Crystal record: Al7Mo (Pm-3)

Al7Mo was modelled from W7Mo (Pm-3; itself made from W by substitution) by replacing W by Al.

How was it computed?
Structure relaxed by PBEsol in the program GPAW. Relaxed separately: the machine-learned potential PET-MAD-S 1.6.

Computing times, on virtual CPUs of a shared server
Method | k-points | Work | Runs | Total CPU time
PBEsol (GPAW) | 8×8×8 | 4 cells of 8 atoms, relaxed | 20 | 67 min
PET-MAD-S 1.6 | n/a | 4 cells of 8 atoms, relaxed, some with phonons and elastic constants | 51 | 1 min
This crystal was computed as one of a series. A total includes any relaxation, mostly from another method's geometry, and further runs for band edges, spin states, other properties or references, whose cells and meshes can differ.

The density of states is a broadened average over interpolated bands, and can be 20% or more from the value at the Fermi level itself.

Where are the atoms?
{"space_group": "Pm-3 (No. 200)", "abc_angstrom": [5.019, 5.019, 5.019], "angles": [90, 90, 90], "sites": [["Mo", "1b", 0.5, 0.5, 0.5], ["Al", "6f", 0, 0.5, 0.2547], ["Al", "1a", 0, 0, 0]]}

What is known of its stability?
At 0 K, PET-MAD-S 1.6 finds no imaginary vibration in a supercell of 64 atoms.

What does the calculation predict?
Formation energy (eV/atom): PBEsol gives −0.151, PET-MAD-S 1.6 gives −0.126
Volume per atom (Å³): PBEsol gives 15.80, PET-MAD-S 1.6 gives 15.70
Bulk modulus (GPa): PET-MAD-S 1.6 gives 114
Density of states at E_F (states/eV per atom): PBEsol gives 0.26

It has no band gap in PBEsol, and the states at the Fermi level are mainly Mo d and Al p. The force field EAM disagrees on the volume per atom, giving 17.50 Å³.